Relaxed structures: AuBi2Te

One point defect at a time was put into AuBi2Te: Te vacancy; Au-on-Bi antisite. The perfect cell has 28 atoms. Its lattice was held, and the atoms relaxed.

AuBi2Te (R-3m), relaxed in PBEsol (VASP) (doubtful: it relaxed to a cell whose proportions differ from the given one's by over 8%):
{"group": "R-3m", "cell": {"a": 4.172, "c": 22.413}, "sites": [["Au", "3a", 0, 0, 0], ["Bi", "6c", 0, 0, 0.2625], ["Te", "3b", 0, 0, 0.5]]}

A neutral Te vacancy in AuBi2Te (R-3m), 28-atom cell, relaxed in r2SCAN (VASP):
{"group": "R-3", "cell": {"a": 11.511, "c": 21.434}, "sites": [["Au", "3b", 0, 0, 0.5], ["Au", "18f", 0.0177, 0.769, 0.8318], ["Bi", "6c", 0, 0, 0.2506], ["Bi", "18f", 0.0133, 0.8323, 0.0973], ["Bi", "18f", 0.0766, 0.5158, 0.1027], ["Te", "18f", 0.0526, 0.238, 0.6723]]}

A neutral Te vacancy in AuBi2Te (R-3m), 28-atom cell, relaxed in PBEsol (VASP):
{"group": "R-3", "cell": {"a": 11.039, "c": 22.413}, "sites": [["Au", "3b", 0, 0, 0.5], ["Au", "18f", 0.0012, 0.7632, 0.8307], ["Bi", "6c", 0, 0, 0.2373], ["Bi", "18f", 0.0027, 0.8185, 0.0939], ["Bi", "18f", 0.0785, 0.2477, 0.431], ["Te", "18f", 0.0632, 0.2403, 0.6706]]}

A neutral Au-on-Bi antisite in AuBi2Te (R-3m), 28-atom cell, relaxed in r2SCAN (VASP):
{"group": "R3", "cell": {"a": 11.511, "c": 21.434}, "sites": [["Au", "3a", 0, 0, 0.3178], ["Au", "3a", 0, 0, 0.5708], ["Au", "9b", 0.04, 0.2157, 0.2415], ["Au", "9b", 0.1477, 0.7228, 0.5703], ["Bi", "3a", 0, 0, 0.8369], ["Bi", "9b", 0.0304, 0.2404, 0.5056], ["Bi", "9b", 0.0579, 0.2421, 0.9736], ["Bi", "9b", 0.1339, 0.7108, 0.8331], ["Bi", "9b", 0.1383, 0.7173, 0.3059], ["Te", "3a", 0, 0, 0.0702], ["Te", "9b", 0.0507, 0.2428, 0.737], ["Te", "9b", 0.1477, 0.7061, 0.0676]]}

A neutral Au-on-Bi antisite in AuBi2Te (R-3m), 28-atom cell, relaxed in PBEsol (VASP) (doubtful: it relaxed to a cell whose proportions differ from the given one's by over 8%):
{"group": "R3", "cell": {"a": 11.039, "c": 22.413}, "sites": [["Au", "3a", 0, 0, 0.3236], ["Au", "3a", 0, 0, 0.5692], ["Au", "9b", 0.0379, 0.204, 0.2424], ["Au", "9b", 0.1498, 0.724, 0.5704], ["Bi", "3a", 0, 0, 0.834], ["Bi", "9b", 0.0236, 0.2422, 0.5054], ["Bi", "9b", 0.0608, 0.2454, 0.9757], ["Bi", "9b", 0.1304, 0.7109, 0.829], ["Bi", "9b", 0.139, 0.7173, 0.3069], ["Te", "3a", 0, 0, 0.0709], ["Te", "9b", 0.0495, 0.2409, 0.7355], ["Te", "9b", 0.1476, 0.7047, 0.0688]]}
